Relaxed structures: Ac

The amount of Cs in Ac was varied, by putting it in place of one Ac atom in cells of 27, 16 and 8 atoms. In each cell the atoms and the lattice relaxed.

Ac (Fm-3m), relaxed in r2SCAN (our DFT code):
{"group": "Fm-3m", "cell": {"a": 5.694}, "sites": [["Ac", "4a", 0, 0, 0]]}

Ac (Fm-3m), relaxed in PBEsol (VASP):
{"group": "Fm-3m", "cell": {"a": 5.531}, "sites": [["Ac", "4a", 0, 0, 0]]}

Ac (Fm-3m), relaxed in LDA (our DFT code):
{"group": "Fm-3m", "cell": {"a": 5.464}, "sites": [["Ac", "4a", 0, 0, 0]]}

Cs substituting for Ac in Ac (Fm-3m), 3.7% Cs, relaxed in r2SCAN (our DFT code):
{"group": "Fm-3m", "cell": {"a": 17.176}, "sites": [["Ac", "24e", 0, 0, 0.3321], ["Ac", "32f", 0.1663, 0.1663, 0.3337], ["Ac", "48h", 0, 0.1708, 0.1708], ["Cs", "4a", 0, 0, 0]]}

Cs substituting for Ac in Ac (Fm-3m), 3.7% Cs, relaxed in PBEsol (VASP):
{"group": "Fm-3m", "cell": {"a": 16.689}, "sites": [["Ac", "24e", 0, 0, 0.3326], ["Ac", "32f", 0.1666, 0.1666, 0.3334], ["Ac", "48h", 0, 0.1698, 0.1698], ["Cs", "4a", 0, 0, 0]]}

Cs substituting for Ac in Ac (Fm-3m), 3.7% Cs, relaxed in LDA (our DFT code):
{"group": "Fm-3m", "cell": {"a": 16.463}, "sites": [["Ac", "24e", 0, 0, 0.3323], ["Ac", "32f", 0.1665, 0.1665, 0.3335], ["Ac", "48h", 0, 0.1695, 0.1695], ["Cs", "4a", 0, 0, 0]]}

Cs substituting for Ac in Ac (Fm-3m), 6.25% Cs, relaxed in r2SCAN (our DFT code):
{"group": "Im-3m", "cell": {"a": 11.485}, "sites": [["Ac", "6b", 0, 0, 0.5], ["Ac", "24h", 0, 0.2591, 0.2591], ["Cs", "2a", 0, 0, 0]]}

Cs substituting for Ac in Ac (Fm-3m), 6.25% Cs, relaxed in PBEsol (VASP):
{"group": "Im-3m", "cell": {"a": 11.141}, "sites": [["Ac", "6b", 0, 0, 0.5], ["Ac", "24h", 0, 0.2569, 0.2569], ["Cs", "2a", 0, 0, 0]]}

Cs substituting for Ac in Ac (Fm-3m), 6.25% Cs, relaxed in LDA (our DFT code):
{"group": "Im-3m", "cell": {"a": 10.983}, "sites": [["Ac", "6b", 0, 0, 0.5], ["Ac", "24h", 0, 0.2563, 0.2563], ["Cs", "2a", 0, 0, 0]]}

Cs substituting for Ac in Ac (Fm-3m), 12.5% Cs, relaxed in r2SCAN (our DFT code):
{"group": "Fm-3m", "cell": {"a": 11.52}, "sites": [["Ac", "4b", 0, 0, 0.5], ["Ac", "24d", 0, 0.25, 0.25], ["Cs", "4a", 0, 0, 0]]}

Cs substituting for Ac in Ac (Fm-3m), 12.5% Cs, relaxed in PBEsol (VASP):
{"group": "Fm-3m", "cell": {"a": 11.177}, "sites": [["Ac", "4b", 0, 0, 0.5], ["Ac", "24d", 0, 0.25, 0.25], ["Cs", "4a", 0, 0, 0]]}

Cs substituting for Ac in Ac (Fm-3m), 12.5% Cs, relaxed in LDA (our DFT code):
{"group": "Fm-3m", "cell": {"a": 11.014}, "sites": [["Ac", "4b", 0, 0, 0.5], ["Ac", "24d", 0, 0.25, 0.25], ["Cs", "4a", 0, 0, 0]]}
